Relaxed structures: W2Mo2S3Se5

One point defect at a time was put into W2Mo2S3Se5: Se vacancy (site 1 of 5); Mo-on-W antisite (site 1 of 2). The perfect cell has 36 atoms. Its lattice was held, and the atoms relaxed.

A neutral Se vacancy (site 1 of 5) in W2Mo2S3Se5 (P3m1), 36-atom cell, relaxed in rVV10:
{"group": "P31m", "cell": {"a": 5.715, "c": 25.767}, "sites": [["Mo", "3c", 0, 0.3319, 0.3774], ["Mo", "3c", 0, "1/3", 0.873], ["S", "1a", 0, 0, 0.4353], ["S", "2b", "1/3", "2/3", 0.4371], ["S", "3c", 0, 0.333, 0.1913], ["S", "3c", 0, 0.3334, 0.6853], ["Se", "1a", 0, 0, 0.8067], ["Se", "1a", 0, 0, 0.9392], ["Se", "2b", "1/3", "2/3", 0.3104], ["Se", "2b", "1/3", "2/3", 0.8067], ["Se", "2b", "1/3", "2/3", 0.9392], ["Se", "3c", 0, 0.3331, 0.5584], ["Se", "3c", 0, 0.3333, 0.0644], ["W", "1a", 0, 0, 0.1314], ["W", "1a", 0, 0, 0.6255], ["W", "2b", "1/3", "2/3", 0.1315], ["W", "2b", "1/3", "2/3", 0.6254]]}

A neutral Mo-on-W antisite (site 1 of 2) in W2Mo2S3Se5 (P3m1), 36-atom cell, relaxed in rVV10:
{"group": "P31m", "cell": {"a": 5.715, "c": 25.767}, "sites": [["Mo", "1a", 0, 0, 0.1303], ["Mo", "3c", 0, 0.3333, 0.3782], ["Mo", "3c", 0, 0.3333, 0.873], ["S", "1a", 0, 0, 0.4377], ["S", "2b", "1/3", "2/3", 0.4377], ["S", "3c", 0, "1/3", 0.6855], ["S", "3c", 0, 0.3345, 0.1902], ["Se", "1a", 0, 0, 0.3114], ["Se", "1a", 0, 0, 0.8067], ["Se", "1a", 0, 0, 0.9391], ["Se", "2b", "1/3", "2/3", 0.3114], ["Se", "2b", "1/3", "2/3", 0.8067], ["Se", "2b", "1/3", "2/3", 0.9391], ["Se", "3c", 0, "1/3", 0.5586], ["Se", "3c", 0, 0.3336, 0.0635], ["W", "1a", 0, 0, 0.6256], ["W", "2b", "1/3", "2/3", 0.1306], ["W", "2b", "1/3", "2/3", 0.6256]]}
